Relaxed structures: Sc4InGaN6

One point defect at a time was put into Sc4InGaN6: Sc vacancy (site 1 of 2); Sc vacancy (site 2 of 2). The perfect cell has 24 atoms. Its lattice was held, and the atoms relaxed.

A neutral Sc vacancy (site 1 of 2) in Sc4InGaN6 (C2/m), 24-atom cell, spin-polarized, relaxed in PBE (VASP):
23
Lattice="-6.4196 0 0 -3.2098 -5.5674 0.0014 1.6049 2.7817 7.7305" pbc="T T T"
N -6.325 -5.53 0.063
N -3.307 -5.536 0.06
N -4.819 -2.886 0.103
Sc -8.027 -4.699 1.241
Sc -6.39 -1.835 1.249
Sc -3.24 -1.836 1.267
Sc -4.813 -4.659 1.356
N -3.182 -3.746 2.545
N -4.815 -0.912 2.52
N -6.442 -3.779 2.58
N -1.611 -0.928 2.576
Ga -6.408 0.015 3.833
In -7.993 -2.79 3.934
In -4.846 -2.781 3.928
Ga -3.207 0.087 3.988
N -4.892 0.797 5.016
N -1.528 0.803 5.018
N -6.418 -1.647 5.09
N -3.214 -1.807 5.211
Sc -4.804 -0.915 6.447
Sc -1.616 -0.913 6.443
Sc -0.003 1.859 6.441
N 0.001 0.012 7.716

A neutral Sc vacancy (site 2 of 2) in Sc4InGaN6 (C2/m), 24-atom cell, spin-polarized, relaxed in PBE (VASP):
23
Lattice="-6.4196 0 0 -3.2098 -5.5674 0.0014 1.6049 2.7817 7.7305" pbc="T T T"
N -7.935 -2.709 0.091
N -4.902 -2.706 0.092
N -6.419 -0.121 0.051
Sc -8.058 -4.621 1.238
Sc -4.775 -4.624 1.227
Sc -3.203 -1.875 1.236
Sc -6.423 -1.834 1.356
N -3.197 -3.737 2.484
N -6.43 -3.803 2.559
N -1.619 -0.851 2.62
N -4.791 -0.841 2.617
In -4.805 -2.804 3.782
In -1.615 -2.766 3.924
Ga -3.171 -0.036 3.911
Ga -0.058 -0.058 3.984
N -1.6 0.914 5.048
N -6.343 -1.822 5.113
N -3.29 -1.819 5.111
N -4.83 0.886 5.165
Sc -4.809 -0.906 6.446
Sc -3.22 1.82 6.441
Sc 0.012 1.828 6.445
N -1.603 2.767 7.691
